Crystal record: Zn2Cd2S2SeTe (P-4)

Zn2Cd2S2SeTe was built from Zn4S2SeTe (I-4; itself made from ZnS by substitution) by making a 2 + 2 superlattice of Zn and Cd (001) planes.

Method
The geometry is from HSE06 (VASP, 450 eV cutoff) under symmetry constraints. Single-point runs followed with revTPSS (VASP). Values from r2SCAN (VASP) follow a separate relaxation.

Computing times, on virtual CPUs of a shared AMD EPYC server
Method | k-points | One run
HSE06 (VASP) | 2×2×1 | 4.3 min on 4 CPUs
r2SCAN (VASP) | 5×5×2 | 2.7 min on 8 CPUs
revTPSS (VASP) | 5×5×2 | 9.6 min on 6 CPUs
One run is the wall time to compute the 16-atom cell from scratch, at fixed geometry with those k-points, plus any analysis of its bands, orbitals and charges, which differs between methods. Semilocal runs correct the energies, forces and stresses of HSE06 (VASP) for a coarse k-mesh, and a single run's time leaves them out.

Spin-orbit coupling is left out of the properties listed below, though the crystal holds Te. The formation energy's elemental references include the S8 molecule. Optical values are for the mean permittivity over polarisations, from direct transitions, broadened by 0.1 eV or more, and lack excitons, local fields and phonons. They have a k-mesh of their own (8×8×4), which can leave them a few per cent off. For HSE06 they come from its own bands, often on a coarser mesh. The onset of absorption is not the band gap. In tests on known crystals, it was typically 23% too low in PBEsol and 8% too low in r2SCAN, but 9% too high with the hybrid HSE06. In tests on transparent crystals, the index at 589 nm was typically 11% too high in PBEsol and 6% too high in r2SCAN, and 3 or 4% off with the hybrid HSE06. The HSE06 k-mesh is coarse, which can put its gap about 0.1 eV off.

Structure
The crystal is tetragonal (P-4). Its primitive cell in extended XYZ format, in Å:
16
Lattice="5.8718 0 0 0 5.8718 0 0 0 11.8525" pbc="T T T"
S 2.936 0 2.684
S 0 2.936 9.169
S 0 0 0
S 2.936 2.936 5.926
Cd 4.253 4.464 4.369
Cd 1.618 1.408 4.369
Cd 4.464 1.618 7.483
Cd 1.408 4.253 7.483
Zn 1.309 1.534 10.548
Zn 4.563 4.338 10.548
Zn 1.534 4.563 1.304
Zn 4.338 1.309 1.304
Se 2.936 2.936 0
Se 0 0 5.926
Te 0 2.936 2.716
Te 2.936 0 9.137

Properties
Band gap (eV): HSE06 gives 2.03, r2SCAN gives 1.50, revTPSS gives 1.17
Formation energy (eV/atom): HSE06 gives −0.740, r2SCAN gives −0.747
Volume per atom (Å³): HSE06 gives 25.54, r2SCAN gives 25.30
Onset of strong absorption (10 per μm), in eV: HSE06 gives 3.54, r2SCAN gives 3.06
Reflectance at 589 nm (%): HSE06 gives 20.2, r2SCAN gives 21.0
Refractive index at 589 nm: HSE06 gives 2.64, r2SCAN gives 2.69

In HSE06 the gap is direct in this ordered cell; the valence edge is mainly S p and Te p; the conduction edge is mainly Cd s, Zn s and S s.